Relaxed structures: ScAgCu2F8

Biaxial strain was applied to ScAgCu2F8 in the (001) plane. Positive strain is tensile. The atoms and the rest of the lattice relaxed, so that the only stress is the imposed one.

ScAgCu2F8 (I-4), spin-polarized, relaxed in HSE06:
{"group": "I-4", "cell": {"a": 5.355, "c": 10.581}, "sites": [["Ag", "2a", 0, 0, 0], ["Cu", "2b", 0, 0, 0.5], ["Cu", "2c", 0, 0.5, 0.25], ["F", "8g", 0.1274, 0.2978, 0.5762], ["F", "8g", 0.2066, 0.7682, 0.1972], ["Sc", "2d", 0, 0.5, 0.75]]}

ScAgCu2F8 (I-4), spin-polarized, relaxed in PBEsol:
{"group": "I-4", "cell": {"a": 5.316, "c": 10.268}, "sites": [["Ag", "2a", 0, 0, 0], ["Cu", "2b", 0, 0, 0.5], ["Cu", "2c", 0, 0.5, 0.25], ["F", "8g", 0.1359, 0.3036, 0.5717], ["F", "8g", 0.2029, 0.7756, 0.1935], ["Sc", "2d", 0, 0.5, 0.75]]}

ScAgCu2F8 (I-4), spin-polarized, relaxed in r2SCAN:
{"group": "I-4", "cell": {"a": 5.354, "c": 10.211}, "sites": [["Ag", "2a", 0, 0, 0], ["Cu", "2b", 0, 0, 0.5], ["Cu", "2c", 0, 0.5, 0.25], ["F", "8g", 0.1274, 0.3026, 0.5716], ["F", "8g", 0.2025, 0.7714, 0.1958], ["Sc", "2d", 0, 0.5, 0.75]]}

ScAgCu2F8 (I-4), spin-polarized, relaxed in r2SCAN+D3(BJ)-ATM:
{"group": "I-4", "cell": {"a": 5.349, "c": 10.149}, "sites": [["Ag", "2a", 0, 0, 0], ["Cu", "2b", 0, 0, 0.5], ["Cu", "2c", 0, 0.5, 0.25], ["F", "8g", 0.1272, 0.3031, 0.5711], ["F", "8g", 0.2023, 0.7715, 0.1956], ["Sc", "2d", 0, 0.5, 0.75]]}

ScAgCu2F8 (I-4), +1.2% biaxial strain in the (001) plane, spin-polarized, relaxed in HSE06:
{"group": "I-4", "cell": {"a": 5.42, "c": 10.387}, "sites": [["Ag", "2a", 0, 0, 0], ["Cu", "2b", 0, 0, 0.5], ["Cu", "2c", 0, 0.5, 0.25], ["F", "8g", 0.1231, 0.3003, 0.573], ["F", "8g", 0.2086, 0.7653, 0.1987], ["Sc", "2d", 0, 0.5, 0.75]]}

ScAgCu2F8 (I-4), +1.2% biaxial strain in the (001) plane, spin-polarized, relaxed in PBEsol:
{"group": "I-4", "cell": {"a": 5.38, "c": 10.093}, "sites": [["Ag", "2a", 0, 0, 0], ["Cu", "2b", 0, 0, 0.5], ["Cu", "2c", 0, 0.5, 0.25], ["F", "8g", 0.1311, 0.3056, 0.5685], ["F", "8g", 0.2032, 0.7744, 0.1955], ["Sc", "2d", 0, 0.5, 0.75]]}

ScAgCu2F8 (I-4), +1.2% biaxial strain in the (001) plane, spin-polarized, relaxed in r2SCAN:
{"group": "I-4", "cell": {"a": 5.419, "c": 10.022}, "sites": [["Ag", "2a", 0, 0, 0], ["Cu", "2b", 0, 0, 0.5], ["Cu", "2c", 0, 0.5, 0.25], ["F", "8g", 0.1226, 0.3049, 0.5679], ["F", "8g", 0.2037, 0.7695, 0.1979], ["Sc", "2d", 0, 0.5, 0.75]]}

ScAgCu2F8 (I-4), +1.2% biaxial strain in the (001) plane, spin-polarized, relaxed in r2SCAN+D3(BJ)-ATM:
{"group": "I-4", "cell": {"a": 5.413, "c": 9.961}, "sites": [["Ag", "2a", 0, 0, 0], ["Cu", "2b", 0, 0, 0.5], ["Cu", "2c", 0, 0.5, 0.25], ["F", "8g", 0.1222, 0.3055, 0.5673], ["F", "8g", 0.2031, 0.7701, 0.1979], ["Sc", "2d", 0, 0.5, 0.75]]}

ScAgCu2F8 (I-4), +2.4% biaxial strain in the (001) plane, spin-polarized, relaxed in HSE06:
{"group": "I-4", "cell": {"a": 5.484, "c": 10.203}, "sites": [["Ag", "2a", 0, 0, 0], ["Cu", "2b", 0, 0, 0.5], ["Cu", "2c", 0, 0.5, 0.25], ["F", "8g", 0.1182, 0.3022, 0.5701], ["F", "8g", 0.2093, 0.7635, 0.2002], ["Sc", "2d", 0, 0.5, 0.75]]}

ScAgCu2F8 (I-4), +2.4% biaxial strain in the (001) plane, spin-polarized, relaxed in PBEsol:
{"group": "I-4", "cell": {"a": 5.444, "c": 9.923}, "sites": [["Ag", "2a", 0, 0, 0], ["Cu", "2b", 0, 0, 0.5], ["Cu", "2c", 0, 0.5, 0.25], ["F", "8g", 0.1254, 0.3072, 0.5658], ["F", "8g", 0.2019, 0.7742, 0.1974], ["Sc", "2d", 0, 0.5, 0.75]]}

ScAgCu2F8 (I-4), +2.4% biaxial strain in the (001) plane, spin-polarized, relaxed in r2SCAN:
{"group": "I-4", "cell": {"a": 5.484, "c": 9.844}, "sites": [["Ag", "2a", 0, 0, 0], ["Cu", "2b", 0, 0, 0.5], ["Cu", "2c", 0, 0.5, 0.25], ["F", "8g", 0.1171, 0.3067, 0.5646], ["F", "8g", 0.2034, 0.7689, 0.2], ["Sc", "2d", 0, 0.5, 0.75]]}

ScAgCu2F8 (I-4), +2.4% biaxial strain in the (001) plane, spin-polarized, relaxed in r2SCAN+D3(BJ)-ATM:
{"group": "I-4", "cell": {"a": 5.477, "c": 9.782}, "sites": [["Ag", "2a", 0, 0, 0], ["Cu", "2b", 0, 0, 0.5], ["Cu", "2c", 0, 0.5, 0.25], ["F", "8g", 0.1166, 0.3073, 0.5638], ["F", "8g", 0.2025, 0.7697, 0.2001], ["Sc", "2d", 0, 0.5, 0.75]]}

ScAgCu2F8 (I-4), +3.6% biaxial strain in the (001) plane, spin-polarized, relaxed in HSE06:
{"group": "I-4", "cell": {"a": 5.548, "c": 10.026}, "sites": [["Ag", "2a", 0, 0, 0], ["Cu", "2b", 0, 0, 0.5], ["Cu", "2c", 0, 0.5, 0.25], ["F", "8g", 0.1128, 0.3039, 0.5676], ["F", "8g", 0.2084, 0.7628, 0.2016], ["Sc", "2d", 0, 0.5, 0.75]]}

ScAgCu2F8 (I-4), +3.6% biaxial strain in the (001) plane, spin-polarized, relaxed in PBEsol:
{"group": "I-4", "cell": {"a": 5.508, "c": 9.754}, "sites": [["Ag", "2a", 0, 0, 0], ["Cu", "2b", 0, 0, 0.5], ["Cu", "2c", 0, 0.5, 0.25], ["F", "8g", 0.1186, 0.3084, 0.5634], ["F", "8g", 0.1992, 0.7748, 0.1992], ["Sc", "2d", 0, 0.5, 0.75]]}

ScAgCu2F8 (I-4), +3.6% biaxial strain in the (001) plane, spin-polarized, relaxed in r2SCAN:
{"group": "I-4", "cell": {"a": 5.548, "c": 9.668}, "sites": [["Ag", "2a", 0, 0, 0], ["Cu", "2b", 0, 0, 0.5], ["Cu", "2c", 0, 0.5, 0.25], ["F", "8g", 0.1105, 0.3081, 0.5615], ["F", "8g", 0.2014, 0.7695, 0.2021], ["Sc", "2d", 0, 0.5, 0.75]]}

ScAgCu2F8 (I-4), +3.6% biaxial strain in the (001) plane, spin-polarized, relaxed in r2SCAN+D3(BJ)-ATM:
{"group": "I-4", "cell": {"a": 5.541, "c": 9.604}, "sites": [["Ag", "2a", 0, 0, 0], ["Cu", "2b", 0, 0, 0.5], ["Cu", "2c", 0, 0.5, 0.25], ["F", "8g", 0.1099, 0.3086, 0.5605], ["F", "8g", 0.2003, 0.7707, 0.2024], ["Sc", "2d", 0, 0.5, 0.75]]}

ScAgCu2F8 (I-4), +3.6% biaxial strain in the (001) plane, other dimensions held, spin-polarized, relaxed in HSE06:
{"group": "I-4", "cell": {"a": 5.548, "c": 10.581}, "sites": [["Ag", "2a", 0, 0, 0], ["Cu", "2b", 0, 0, 0.5], ["Cu", "2c", 0, 0.5, 0.25], ["F", "8g", 0.1171, 0.2994, 0.5715], ["F", "8g", 0.2127, 0.7612, 0.2033], ["Sc", "2d", 0, 0.5, 0.75]]}

ScAgCu2F8 (I-4), +3.6% biaxial strain in the (001) plane, other dimensions held, spin-polarized, relaxed in PBEsol:
{"group": "I-4", "cell": {"a": 5.508, "c": 10.268}, "sites": [["Ag", "2a", 0, 0, 0], ["Cu", "2b", 0, 0, 0.5], ["Cu", "2c", 0, 0.5, 0.25], ["F", "8g", 0.1258, 0.3042, 0.5673], ["F", "8g", 0.2083, 0.769, 0.1995], ["Sc", "2d", 0, 0.5, 0.75]]}

ScAgCu2F8 (I-4), +3.6% biaxial strain in the (001) plane, other dimensions held, spin-polarized, relaxed in r2SCAN:
{"group": "I-4", "cell": {"a": 5.548, "c": 10.208}, "sites": [["Ag", "2a", 0, 0, 0], ["Cu", "2b", 0, 0, 0.5], ["Cu", "2c", 0, 0.5, 0.25], ["F", "8g", 0.1172, 0.3034, 0.5677], ["F", "8g", 0.2081, 0.7642, 0.2012], ["Sc", "2d", 0, 0.5, 0.75]]}

ScAgCu2F8 (I-4), +3.6% biaxial strain in the (001) plane, other dimensions held, spin-polarized, relaxed in r2SCAN+D3(BJ)-ATM:
{"group": "I-4", "cell": {"a": 5.541, "c": 10.148}, "sites": [["Ag", "2a", 0, 0, 0], ["Cu", "2b", 0, 0, 0.5], ["Cu", "2c", 0, 0.5, 0.25], ["F", "8g", 0.1169, 0.3038, 0.5672], ["F", "8g", 0.2076, 0.7646, 0.201], ["Sc", "2d", 0, 0.5, 0.75]]}
